Relaxed structures: RhPtAl2

One point defect at a time was put into RhPtAl2: Al vacancy; Rh vacancy; Rh-on-Pt antisite. The perfect cell has 32 atoms. Its lattice was held, and the atoms relaxed.

RhPtAl2 (Cmmm), relaxed in PBEsol (VASP):
{"group": "Cmmm", "cell": {"a": 5.725, "b": 6.599, "c": 2.908}, "sites": [["Al", "4f", 0.25, 0.25, 0.5], ["Pt", "2b", 0, 0.5, 0], ["Rh", "2a", 0, 0, 0]]}

A neutral Al vacancy in RhPtAl2 (Cmmm), 32-atom cell, relaxed in r2SCAN (VASP):
{"group": "C2/m", "cell": {"a": 11.492, "b": 11.692, "c": 8.735, "beta": 131.13}, "sites": [["Al", "2a", 0, 0, 0], ["Al", "2b", 0, 0.5, 0], ["Al", "2c", 0, 0, 0.5], ["Al", "4e", 0.25, 0.25, 0], ["Al", "4f", 0.25, 0.25, 0.5], ["Al", "4g", 0, 0.2487, 0], ["Al", "4h", 0, 0.2582, 0.5], ["Al", "4i", 0.24, 0.5, 0.4977], ["Al", "4i", 0.2481, 0.5, 0.9963], ["Pt", "8j", 0.2469, 0.1249, 0.7461], ["Pt", "8j", 0.2492, 0.1247, 0.2474], ["Rh", "8j", 0.0016, 0.3729, 0.7575], ["Rh", "8j", 0.0023, 0.1241, 0.2544]]}

A neutral Al vacancy in RhPtAl2 (Cmmm), 32-atom cell, relaxed in PBEsol (VASP):
{"group": "C2/m", "cell": {"a": 11.449, "b": 11.632, "c": 8.736, "beta": 130.94}, "sites": [["Al", "2a", 0, 0, 0], ["Al", "2b", 0, 0.5, 0], ["Al", "2c", 0, 0, 0.5], ["Al", "4e", 0.25, 0.25, 0], ["Al", "4f", 0.25, 0.25, 0.5], ["Al", "4g", 0, 0.2487, 0], ["Al", "4h", 0, 0.2592, 0.5], ["Al", "4i", 0.2387, 0.5, 0.4973], ["Al", "4i", 0.2484, 0.5, 0.997], ["Pt", "8j", 0.2466, 0.1249, 0.7455], ["Pt", "8j", 0.2493, 0.1245, 0.2472], ["Rh", "8j", 0.002, 0.373, 0.7581], ["Rh", "8j", 0.0026, 0.1241, 0.2548]]}

A neutral Rh vacancy in RhPtAl2 (Cmmm), 32-atom cell, relaxed in r2SCAN (VASP):
{"group": "Fmmm", "cell": {"a": 11.492, "b": 11.692, "c": 13.159}, "sites": [["Al", "32p", 0.1229, 0.1237, 0.1209], ["Al", "32p", 0.1245, 0.1243, 0.3743], ["Pt", "8c", 0, 0.25, 0.25], ["Pt", "8e", 0.25, 0.25, 0], ["Pt", "8g", 0.25, 0, 0.5], ["Pt", "8i", 0, 0, 0.2445], ["Rh", "4b", 0, 0, 0.5], ["Rh", "8d", 0.25, 0, 0.25], ["Rh", "8f", 0.25, 0.25, 0.25], ["Rh", "8h", 0, 0.2476, 0.5]]}

A neutral Rh vacancy in RhPtAl2 (Cmmm), 32-atom cell, relaxed in PBEsol (VASP):
{"group": "Fmmm", "cell": {"a": 11.449, "b": 11.632, "c": 13.199}, "sites": [["Al", "32p", 0.1229, 0.1236, 0.1209], ["Al", "32p", 0.1246, 0.1244, 0.3742], ["Pt", "8c", 0, 0.25, 0.25], ["Pt", "8e", 0.25, 0.25, 0], ["Pt", "8g", 0.2494, 0, 0.5], ["Pt", "8i", 0, 0, 0.245], ["Rh", "4b", 0, 0, 0.5], ["Rh", "8d", 0.25, 0, 0.25], ["Rh", "8f", 0.25, 0.25, 0.25], ["Rh", "8h", 0, 0.2474, 0.5]]}

A neutral Rh-on-Pt antisite in RhPtAl2 (Cmmm), 32-atom cell, relaxed in r2SCAN (VASP):
{"group": "Fmmm", "cell": {"a": 11.492, "b": 11.692, "c": 13.159}, "sites": [["Al", "32p", 0.1245, 0.1239, 0.3772], ["Al", "32p", 0.1247, 0.1248, 0.1259], ["Pt", "4a", 0, 0, 0], ["Pt", "8d", 0.25, 0, 0.25], ["Pt", "8f", 0.25, 0.25, 0.25], ["Pt", "8h", 0, 0.2495, 0], ["Rh", "4b", 0, 0, 0.5], ["Rh", "8c", 0, 0.25, 0.25], ["Rh", "8e", 0.25, 0.25, 0], ["Rh", "8g", 0.2481, 0, 0], ["Rh", "8i", 0, 0, 0.2541]]}

A neutral Rh-on-Pt antisite in RhPtAl2 (Cmmm), 32-atom cell, relaxed in PBEsol (VASP):
{"group": "Fmmm", "cell": {"a": 11.449, "b": 11.632, "c": 13.199}, "sites": [["Al", "32p", 0.1245, 0.1239, 0.3772], ["Al", "32p", 0.1248, 0.1248, 0.1259], ["Pt", "4a", 0, 0, 0], ["Pt", "8d", 0.25, 0, 0.25], ["Pt", "8f", 0.25, 0.25, 0.25], ["Pt", "8h", 0, 0.2494, 0], ["Rh", "4b", 0, 0, 0.5], ["Rh", "8c", 0, 0.25, 0.25], ["Rh", "8e", 0.25, 0.25, 0], ["Rh", "8g", 0.2481, 0, 0], ["Rh", "8i", 0, 0, 0.2536]]}
